Relaxed structures: LaTaO4

One point defect at a time was put into LaTaO4: O vacancy (site 4 of 4); Ta vacancy. The perfect cell has 24 atoms. Its lattice was held, and the atoms relaxed.

A neutral O vacancy (site 4 of 4) in LaTaO4 (P21/c), 24-atom cell, relaxed in PBEsol (VASP):
23
Lattice="0 -5.5305 0 -7.6272 0 -0.0042 1.4917 0 -7.6419" pbc="T T T"
O -4.97 -0.933 -7.238
La -3.656 -4.3 -6.924
O -1.296 -2.818 -6.59
O -1.651 -5.473 -6.441
Ta -0.129 -4.208 -6.02
Ta -5.353 -1.433 -5.319
O 0.606 -0.458 -5.348
O -3.809 -2.74 -5.15
O -4.013 -0.11 -4.878
La -1.823 -1.509 -4.587
O -0.37 -3.593 -4.227
O -5.672 -1.86 -3.42
La -4.399 -4.032 -3.097
O -1.995 -5.479 -2.794
O -2.419 -2.857 -2.577
O -6.758 -5.048 -2.25
Ta -0.817 -4.059 -2.223
O -0.119 -2.264 -1.591
Ta -6.047 -1.297 -1.515
O -4.45 -0.099 -1.295
O -4.859 -2.736 -1.055
La -2.448 -1.249 -0.756
O -1.153 -4.572 -0.387

A neutral Ta vacancy in LaTaO4 (P21/c), 24-atom cell, spin-polarized, relaxed in PBEsol (VASP):
23
Lattice="0 -5.5305 0 -7.6272 0 -0.0042 1.4917 0 -7.6419" pbc="T T T"
O -4.93 -0.692 -7.146
La -3.657 -4.105 -6.836
O -1.108 -2.772 -6.638
O -1.57 -5.492 -6.255
Ta 0.005 -4.201 -6.086
O -5.862 -3.676 -6.091
O 0.64 -0.65 -5.179
O -3.4 -3.096 -4.879
O -5.845 -1.196 -4.608
La -1.741 -1.636 -4.528
O -4.782 -0.411 -4.52
O -0.376 -3.654 -4.211
La -4.384 -3.976 -3.045
O -2.106 -5.437 -2.871
O -2.376 -2.838 -2.416
O -6.781 -5.124 -2.322
Ta -0.847 -4.079 -2.28
O 0.038 -2.322 -1.702
O -4.47 -5.501 -1.243
Ta -6.139 -1.108 -1.214
O -4.867 -2.581 -1.143
La -2.549 -1.176 -0.745
O -1.208 -4.699 -0.453
